Computed properties of NaBaAgPbSe4 (I-4)

NaBaAgPbSe4 was built from NaBaAgSnSe4 (I-4) by replacing Sn by Pb.

Our DFT code relaxed the cell in r2SCAN, with our DFT code's soft PAW datasets, plane waves to 500 eV, Gaussian smearing of 0.1 eV. A copy was also relaxed with the hybrid HSE06 (our DFT code), PBEsol (our DFT code) and the machine-learned potential SevenNet-0.

Computing times, on virtual CPUs of a shared AMD EPYC server
Method | k-points | One run
r2SCAN (our DFT code) | 7×7×7 | 3.2 min on 1 CPU
PBEsol (our DFT code) | 7×7×7 | 1.9 min on 1 CPU
TM (VASP) | 7×7×7 | not given
r2SCAN+rVV10 (our DFT code) | 7×7×7 | 92 s on 1 CPU
HSE06 (our DFT code) | 7×7×7 | 79 s on 12 CPUs
HISS (our DFT code) | 7×7×7 | 85 s on 12 CPUs
SevenNet-0 | n/a | under 1 s on 1 CPU
One run is the wall time to compute the 8-atom cell from scratch, at fixed geometry with those k-points, plus any analysis of its bands, orbitals and charges, which differs between methods.

Spin-orbit coupling is left out of the properties listed below, though the crystal holds Pb.

Tetragonal, I-4 (No. 82), with a = 7.521 Å, c = 8.452 Å
Na 2a (0, 0, 0)
Se 8g (0.215, 0.305, 0.072)
Ag 2b (0, 0, 1/2)
Pb 2c (0, 1/2, 1/4)
Ba 2d (1/2, 0, 1/4)

Ag has 4 Se at 2.66 Å; Pb has 4 Se at 2.65 Å.

At 0 K, r2SCAN finds no imaginary vibration at the zone centre.

Property | r2SCAN | HSE06 | PBEsol | SevenNet-0
Band gap (eV) | 0.60 | 1.15 | 0.23 | n/a
Formation energy (eV/atom) | −0.994 | −0.944 | −0.799 | −0.849
Volume per atom (Å³) | 29.88 | 30.02 | 28.72 | 30.69
Bulk modulus (GPa) | n/a | n/a | n/a | 29
Harmonic-mean electron mass (m_e) | 0.331 | 0.292 | n/a | n/a
Harmonic-mean hole mass (m_e) | 1.31 | 1.23 | n/a | n/a
Highest TO phonon at Γ (cm⁻¹) | 201 | n/a | 200 | 178

In r2SCAN the gap is indirect; the valence edge is mainly Se p. The hybrid HISS in our DFT code disagrees on the band gap, giving 1.58 eV.